Crystal record: GaBP2 (Cmmm)

GaBP2 was derived from GaP (P42/mnm) by replacing 50% of the Ga by B in an ordered pattern.

How was it computed?
The geometry is from r2SCAN (VASP, 520 eV cutoff) under symmetry constraints. Single-point runs followed with evGW0@PBEsol (VASP). Values from PBEsol (VASP) follow a separate relaxation.

Computing times, on virtual CPUs of a shared Intel Xeon server
Method | k-points | One run
r2SCAN (VASP) | 6×6×10 | 3 min on 2 CPUs
PBEsol (VASP) | 6×6×10 | 2.8 min on 1 CPU
mBJ (VASP) | 6×6×10 | 4.6 min on 1 CPU
r2SCAN-L (VASP) | 6×6×10 | 95 s on 4 CPUs
Hartree-Fock (VASP) | 3×3×6 | 2.8 min on 16 CPUs
HSE06 (VASP) | 3×3×6 | 3.2 min on 16 CPUs
evGW0@PBEsol (VASP) | 2×2×4 | 10 min on 16 CPUs
One run is the wall time to compute the 8-atom cell from scratch, at fixed geometry with those k-points, plus any analysis of its bands, orbitals and charges, which differs between methods.

The evGW0@PBEsol gap is rough, as its basis and k-mesh aren't fully converged. The formation energy's elemental references include orthorhombic P. The hardness isn't simulated, but is estimated as 0.151 times the shear modulus, by Teter's empirical rule. In tests on known covalent crystals, that was typically within 20% of the measured hardness, and at times 50% off. It leaves out the hardening of real samples by alloying, dopants and other defects.

Where are the atoms?
The crystal is orthorhombic, Cmmm (No. 65), with a = 8.438 Å, b = 9.034 Å, c = 3.474 Å. Its sites are P 4i (0, 0.155, 0), 4h (0.295, 0, 1/2); B 4g (0.169, 0, 0); Ga 4j (0, 0.319, 1/2).

What does the calculation predict?
Property | r2SCAN | evGW0@PBEsol | PBEsol
Band gap (eV) | 0.56 | 1.15 | 0.16
Formation energy (eV/atom) | −0.234 | n/a | −0.166
Volume per atom (Å³) | 16.55 | n/a | 16.40
Bulk modulus (GPa) | 109 | n/a | 106
Vickers hardness estimate (GPa) | 10.9 | n/a | 9.9

In r2SCAN the gap is indirect; the valence edge is mainly P p; the conduction edge is mainly Ga s and P s. Hartree-Fock typically makes a semiconductor's gap 5.9 eV too wide. Hartree-Fock in the program VASP disagrees on the band gap, giving 6.58 eV.

What is known of its stability?
At 0 K, PBEsol finds no imaginary vibration at the zone centre. Its r2SCAN energy of mixing from GaP and BP in the P42/mnm structure is +153 meV/atom.